Relaxed structures: Pd2Cu3

Films of Pd2Cu3 with (10-11) faces were cut to different thicknesses. Each has the bulk's composition, and bare surfaces. Indices refer to the conventional cell of the ordered crystal (R-3m). On the cubic axes of the simpler crystal in which Cu and Pd aren't told apart, (10-11) is of the type {733}. The in-plane lattice was held at the bulk's, and all atoms relaxed.

The (10-11) surface of Pd2Cu3 (R-3m), 4.7 Å film, relaxed in PBE (Quantum ESPRESSO):
10
Lattice="10.7732 -0.0029 0 -0.3374 2.6778 0 0 0 17.1787" pbc="T T F"
Pd 0.735 1.453 6.722
Cu 6.98 2.24 7.347
Cu 5.153 0.649 7.573
Cu 2.98 1.736 7.795
Pd 9.372 2.541 7.998
Pd 1.4 0.176 9.181
Cu 7.792 0.982 9.384
Cu 5.62 2.068 9.606
Cu 3.792 0.478 9.832
Pd 10.037 1.265 10.457

The (10-11) surface of Pd2Cu3 (R-3m), 7.0 Å film, relaxed in PBE (Quantum ESPRESSO):
15
Lattice="10.7732 -0.0029 0 -0.3374 2.6778 0 0 0 19.5106" pbc="T T F"
Cu 7.06 2.25 6.843
Pd 1.069 1.495 6.913
Cu 5.321 0.67 7.617
Pd 9.41 2.546 7.75
Cu 3.223 1.766 8.362
Cu 7.554 0.952 8.913
Pd 1.364 0.172 9.297
Cu 5.386 2.039 9.755
Pd 9.745 1.228 10.213
Cu 3.556 0.448 10.598
Cu 7.549 2.311 11.148
Pd 1.362 1.532 11.761
Cu 5.788 0.729 11.894
Pd 9.704 2.583 12.598
Cu 3.712 1.828 12.668

The (10-11) surface of Pd2Cu3 (R-3m), 9.3 Å film, relaxed in PBE (Quantum ESPRESSO):
20
Lattice="10.7732 -0.0029 0 -0.3374 2.6778 0 0 0 21.8425" pbc="T T F"
Pd 1.077 1.496 6.896
Cu 7.052 2.249 6.864
Cu 5.329 0.671 7.664
Pd 9.406 2.545 7.739
Cu 3.237 1.768 8.393
Cu 7.539 0.95 8.937
Pd 1.377 0.174 9.263
Cu 5.38 2.038 9.825
Pd 9.736 1.227 10.196
Cu 3.591 0.452 10.663
Cu 7.518 2.307 11.18
Pd 1.373 1.533 11.646
Cu 5.729 0.722 12.018
Pd 9.732 2.586 12.579
Cu 3.57 1.81 12.906
Cu 7.872 0.992 13.45
Pd 1.703 0.215 14.103
Cu 5.78 2.088 14.178
Pd 10.032 1.264 14.947
Cu 4.058 0.511 14.979
